Relaxed structures: SnSi4C5

In SnSi4C5, every Sn atom was replaced by Ti, Ge or Nb. Each began in the structure of SnSi4C5, and the atoms and the lattice relaxed within its symmetry.

SnSi4C5 (Imm2), relaxed in LDA (GPAW):
{"group": "Imm2", "cell": {"a": 3.148, "b": 15.811, "c": 4.461}, "sites": [["C", "2a", 0, 0, 0.0589], ["C", "4d", 0, 0.1998, 0.99], ["C", "4d", 0, 0.3883, 0.9837], ["Si", "4d", 0, 0.105, 0.2505], ["Si", "4d", 0, 0.2962, 0.2459], ["Sn", "2b", 0, 0.5, 0.2509]]}

TiSi4C5 (Imm2), relaxed in LDA (GPAW):
{"group": "Imm2", "cell": {"a": 3.095, "b": 15.68, "c": 4.395}, "sites": [["C", "2a", 0, 0, 0.9708], ["C", "4d", 0, 0.2002, 0.0039], ["C", "4d", 0, 0.3926, 0.0081], ["Si", "4d", 0, 0.1029, 0.7497], ["Si", "4d", 0, 0.298, 0.7506], ["Ti", "2b", 0, 0.5, 0.7546]]}

GeSi4C5 (Imm2), relaxed in LDA (GPAW):
{"group": "Imm2", "cell": {"a": 3.097, "b": 15.488, "c": 4.378}, "sites": [["C", "2a", 0, 0, 0.0201], ["C", "4d", 0, 0.2, 0.9964], ["C", "4d", 0, 0.3959, 0.9937], ["Ge", "2b", 0, 0.5, 0.2517], ["Si", "4d", 0, 0.1018, 0.2502], ["Si", "4d", 0, 0.2987, 0.2487]]}

NbSi4C5 (Imm2), relaxed in r2SCAN (VASP):
{"group": "Imm2", "cell": {"a": 3.109, "b": 16.011, "c": 4.439}, "sites": [["C", "2a", 0, 0, 0.054], ["C", "4d", 0, 0.2, 0.9951], ["C", "4d", 0, 0.3874, 0.9886], ["Nb", "2b", 0, 0.5, 0.223], ["Si", "4d", 0, 0.1044, 0.2531], ["Si", "4d", 0, 0.2959, 0.2497]]}

NbSi4C5 (Imm2), relaxed in LDA (GPAW):
{"group": "Imm2", "cell": {"a": 3.089, "b": 15.89, "c": 4.414}, "sites": [["C", "2a", 0, 0, 0.0488], ["C", "4d", 0, 0.2, 0.9957], ["C", "4d", 0, 0.3884, 0.9899], ["Nb", "2b", 0, 0.5, 0.2248], ["Si", "4d", 0, 0.1042, 0.2524], ["Si", "4d", 0, 0.2962, 0.2503]]}

GeSi4C5 (Imm2), held on the lattice of SnSi4C5, relaxed in LDA (GPAW):
{"group": "Imm2", "cell": {"a": 3.148, "b": 15.811, "c": 4.461}, "sites": [["C", "2a", 0, 0, 0.0201], ["C", "4d", 0, 0.2, 0.9967], ["C", "4d", 0, 0.3959, 0.9938], ["Ge", "2b", 0, 0.5, 0.252], ["Si", "4d", 0, 0.1017, 0.2501], ["Si", "4d", 0, 0.2988, 0.2483]]}
